Relaxed structures: Ru2RhAl3

In Ru2RhAl3, every Rh atom was replaced by Co or Ni. Each began in the structure of Ru2RhAl3, and the atoms and the lattice relaxed within its symmetry.

Ru2RhAl3 (P4/mmm), relaxed in PBEsol (our DFT code):
{"group": "P4/mmm", "cell": {"a": 2.97, "c": 8.944}, "sites": [["Al", "1d", 0.5, 0.5, 0.5], ["Al", "2h", 0.5, 0.5, 0.1702], ["Rh", "1a", 0, 0, 0], ["Ru", "2g", 0, 0, 0.3331]]}

Ru2RhAl3 (P4/mmm), relaxed in optB88-vdW (VASP):
{"group": "P4/mmm", "cell": {"a": 2.998, "c": 9.026}, "sites": [["Al", "1d", 0.5, 0.5, 0.5], ["Al", "2h", 0.5, 0.5, 0.1706], ["Rh", "1a", 0, 0, 0], ["Ru", "2g", 0, 0, 0.333]]}

Ru2RhAl3 (P4/mmm), relaxed in MS-PBEl (VASP):
{"group": "P4/mmm", "cell": {"a": 2.982, "c": 8.98}, "sites": [["Al", "1d", 0.5, 0.5, 0.5], ["Al", "2h", 0.5, 0.5, 0.1704], ["Rh", "1a", 0, 0, 0], ["Ru", "2g", 0, 0, 0.333]]}

Ru2CoAl3 (P4/mmm), relaxed in optB88-vdW (VASP):
{"group": "P4/mmm", "cell": {"a": 2.96, "c": 8.863}, "sites": [["Al", "1d", 0.5, 0.5, 0.5], ["Al", "2h", 0.5, 0.5, 0.1592], ["Co", "1a", 0, 0, 0], ["Ru", "2g", 0, 0, 0.3269]]}

Ru2CoAl3 (P4/mmm), relaxed in MS-PBEl (VASP):
{"group": "P4/mmm", "cell": {"a": 2.945, "c": 8.829}, "sites": [["Al", "1d", 0.5, 0.5, 0.5], ["Al", "2h", 0.5, 0.5, 0.1603], ["Co", "1a", 0, 0, 0], ["Ru", "2g", 0, 0, 0.3272]]}

Ru2CoAl3 (P4/mmm), relaxed in AM05 (SIESTA):
{"group": "P4/mmm", "cell": {"a": 2.936, "c": 8.803}, "sites": [["Al", "1d", 0.5, 0.5, 0.5], ["Al", "2h", 0.5, 0.5, 0.1588], ["Co", "1a", 0, 0, 0], ["Ru", "2g", 0, 0, 0.327]]}

Ru2NiAl3 (P4/mmm), relaxed in PBEsol (our DFT code):
{"group": "P4/mmm", "cell": {"a": 2.969, "c": 8.682}, "sites": [["Al", "1d", 0.5, 0.5, 0.5], ["Al", "2h", 0.5, 0.5, 0.1635], ["Ni", "1a", 0, 0, 0], ["Ru", "2g", 0, 0, 0.326]]}

Ru2NiAl3 (P4/mmm), relaxed in MS-PBEl (VASP):
{"group": "P4/mmm", "cell": {"a": 2.983, "c": 8.699}, "sites": [["Al", "1d", 0.5, 0.5, 0.5], ["Al", "2h", 0.5, 0.5, 0.1642], ["Ni", "1a", 0, 0, 0], ["Ru", "2g", 0, 0, 0.326]]}

Ru2NiAl3 (P4/mmm), held on the lattice of Ru2RhAl3, relaxed in PBEsol (our DFT code):
{"group": "P4/mmm", "cell": {"a": 2.97, "c": 8.944}, "sites": [["Al", "1d", 0.5, 0.5, 0.5], ["Al", "2h", 0.5, 0.5, 0.1643], ["Ni", "1a", 0, 0, 0], ["Ru", "2g", 0, 0, 0.3263]]}

Ru2NiAl3 (P4/mmm), held on the lattice of Ru2RhAl3, relaxed in optB88-vdW (VASP):
{"group": "P4/mmm", "cell": {"a": 2.998, "c": 9.026}, "sites": [["Al", "1d", 0.5, 0.5, 0.5], ["Al", "2h", 0.5, 0.5, 0.1648], ["Ni", "1a", 0, 0, 0], ["Ru", "2g", 0, 0, 0.3261]]}

Ru2NiAl3 (P4/mmm), held on the lattice of Ru2RhAl3, relaxed in MS-PBEl (VASP):
{"group": "P4/mmm", "cell": {"a": 2.982, "c": 8.979}, "sites": [["Al", "1d", 0.5, 0.5, 0.5], ["Al", "2h", 0.5, 0.5, 0.1651], ["Ni", "1a", 0, 0, 0], ["Ru", "2g", 0, 0, 0.3265]]}

Ru2NiAl3 (P4/mmm), held on the lattice of Ru2RhAl3, relaxed in r2SCAN (our DFT code):
{"group": "P4/mmm", "cell": {"a": 2.977, "c": 8.961}, "sites": [["Al", "1d", 0.5, 0.5, 0.5], ["Al", "2h", 0.5, 0.5, 0.165], ["Ni", "1a", 0, 0, 0], ["Ru", "2g", 0, 0, 0.3263]]}

Ru2NiAl3 (P4/mmm), held on the lattice of Ru2RhAl3, relaxed in HSE06 (our DFT code):
{"group": "P4/mmm", "cell": {"a": 2.973, "c": 8.903}, "sites": [["Al", "1d", 0.5, 0.5, 0.5], ["Al", "2h", 0.5, 0.5, 0.1704], ["Ni", "1a", 0, 0, 0], ["Ru", "2g", 0, 0, 0.3266]]}

Ru2NiAl3 (P4/mmm), held on the lattice of Ru2RhAl3, relaxed in AM05 (SIESTA):
{"group": "P4/mmm", "cell": {"a": 2.974, "c": 8.956}, "sites": [["Al", "1d", 0.5, 0.5, 0.5], ["Al", "2h", 0.5, 0.5, 0.1634], ["Ni", "1a", 0, 0, 0], ["Ru", "2g", 0, 0, 0.3263]]}
